Crystal record: La2NiAl7 (I41md)

The starting structure is Materials Project mp-1225981.

Method
VASP relaxed the atoms and the lattice in PBE, with PBE PAW potentials (Al, Ni_pv, La), a 520 eV cutoff, Gaussian smearing of 0.1 eV and 4×4×4 k-points along the computed cell's own vectors. The spins are collinear and spin–orbit coupling is left out, so no moment has an orbital part. An atom's moment is the part within a sphere round it, so the atoms' moments needn't add up to the cell's.

Computing times, on virtual CPUs of a shared Intel Xeon server
Method | k-points | Work | Runs | Total CPU time
PBE (VASP) | 4×4×4 | 1 cell of 20 atoms, relaxed | 4 | 1.9 h
A total includes any relaxation, mostly from another method's geometry, and further runs for band edges, spin states, other properties or references, whose cells and meshes can differ.

The PBE formation energy is against the pure elements, each relaxed by the same method, and has no fitted corrections. In a test on known compounds, such values lay typically 0.05 eV per atom from measured enthalpies, and over 0.18 in one case of ten. It doesn't show whether the crystal is stable against other compounds.

Structure
The crystal is tetragonal (I41md). Its 20-atom cell in extended XYZ format, in Å:
20
Lattice="-6.174 0 0 0 6.174 0 3.087 -3.087 -10.6321" pbc="T T T"
Al -3.087 3.087 -6.289
Al 0 0 -4
Al -4.497 1.59 -2.712
Al -1.677 4.584 -2.712
Al -4.497 4.584 -2.712
Al -1.677 1.59 -2.712
Al -1.497 -1.677 -8.028
Al 1.497 1.677 -8.028
Al -1.497 1.677 -8.028
Al 1.497 -1.677 -8.028
Al 0 0 -6.571
Al -3.087 0 -9.316
Al -3.087 0 -0.973
Al 0 3.087 -1.255
Ni -3.087 3.087 -3.935
Ni 0 3.087 -9.251
La 0 0 -0.082
La -3.087 3.087 -0.012
La 0 3.087 -5.328
La -3.087 0 -5.398

Spin moments in μB, in the same order of atoms:
PBE: 0.00 0.00 0.00 0.00 0.00 0.00 0.00 0.00 0.00 0.00 0.00 0.00 0.00 0.00 0.00 0.00 0.00 0.00 0.00 0.00

Results
Property | Method and value
Net spin moment of the 20-atom cell | PBE gives 0.00 μB
Formation energy | PBE gives −0.498 eV/atom
Volume | PBE gives 20.26 Å³ per atom

In PBE the state given has no atom with a moment of 0.1 μB or more, and no gap or one of under 0.1 eV. Its spins started with sizes of 1.5 μB on Ni. The crystal was first relaxed from a start with parallel spins, and one other pattern of signs was then tried at that geometry. That ended with much the same moments as the first. An order that wasn't tried may lie lower. The relaxation kept the symmetry of the atoms and their starting spins. Any distortions of under 0.02 Å were then averaged out. The crystal started in the space group Imm2 and ended in I41md.